Relaxed structures: FeCoB

In FeCoB, one Fe atom in 12 was replaced by Mn, Cu or Zn. All runs used one cell of 36 atoms, in which the atoms and the lattice relaxed.

Mn substituting for Fe in FeCoB (Fmmm), 1 in 12, spin-polarized, relaxed in PBEsol:
{"group": "Cmm2", "cell": {"a": 7.138, "b": 12.372, "c": 6.937}, "sites": [["B", "4c", 0.25, 0.25, 0.2505], ["B", "4c", 0.25, 0.25, 0.7496], ["B", "8f", 0.2496, 0.4172, 0.2498], ["B", "8f", 0.25, 0.0834, 0.7497], ["Co", "4d", 0.1641, 0, 0.9998], ["Co", "4d", 0.1648, 0.5, 0.5002], ["Co", "8f", 0.1642, 0.1667, 0.4998], ["Co", "8f", 0.1646, 0.3334, 0.0005], ["Fe", "2a", 0, 0, 0.334], ["Fe", "2a", 0, 0, 0.6654], ["Fe", "2b", 0, 0.5, 0.1628], ["Fe", "4e", 0, 0.1669, 0.1653], ["Fe", "4e", 0, 0.167, 0.8338], ["Fe", "4e", 0, 0.3339, 0.335], ["Fe", "4e", 0, 0.3342, 0.6669], ["Mn", "2b", 0, 0.5, 0.8367]]}

Cu substituting for Fe in FeCoB (Fmmm), 1 in 12, spin-polarized, relaxed in PBEsol:
{"group": "Cmm2", "cell": {"a": 7.126, "b": 12.417, "c": 6.944}, "sites": [["B", "4c", 0.25, 0.25, 0.2491], ["B", "4c", 0.25, 0.25, 0.7494], ["B", "8f", 0.2478, 0.0851, 0.7496], ["B", "8f", 0.2493, 0.4179, 0.2489], ["Co", "4d", 0.1628, 0, 0.999], ["Co", "4d", 0.1662, 0.5, 0.5033], ["Co", "8f", 0.1649, 0.1668, 0.4987], ["Co", "8f", 0.1653, 0.3329, 0.9994], ["Cu", "2b", 0, 0.5, 0.8396], ["Fe", "2a", 0, 0, 0.3357], ["Fe", "2a", 0, 0, 0.6658], ["Fe", "2b", 0, 0.5, 0.1768], ["Fe", "4e", 0, 0.1665, 0.1657], ["Fe", "4e", 0, 0.1672, 0.8344], ["Fe", "4e", 0, 0.3321, 0.6632], ["Fe", "4e", 0, 0.333, 0.3339]]}

Zn substituting for Fe in FeCoB (Fmmm), 1 in 12, spin-polarized, relaxed in PBEsol:
{"group": "Cmm2", "cell": {"a": 7.148, "b": 12.424, "c": 6.944}, "sites": [["B", "4c", 0.25, 0.25, 0.2487], ["B", "4c", 0.25, 0.25, 0.7489], ["B", "8f", 0.2427, 0.0893, 0.7473], ["B", "8f", 0.2492, 0.4181, 0.249], ["Co", "4d", 0.163, 0, 0.998], ["Co", "4d", 0.1669, 0.5, 0.5067], ["Co", "8f", 0.1641, 0.1671, 0.497], ["Co", "8f", 0.1655, 0.3331, 0.9999], ["Fe", "2a", 0, 0, 0.3353], ["Fe", "2a", 0, 0, 0.6661], ["Fe", "2b", 0, 0.5, 0.1819], ["Fe", "4e", 0, 0.1668, 0.1655], ["Fe", "4e", 0, 0.1684, 0.8349], ["Fe", "4e", 0, 0.3324, 0.6626], ["Fe", "4e", 0, 0.3331, 0.3339], ["Zn", "2b", 0, 0.5, 0.8455]]}
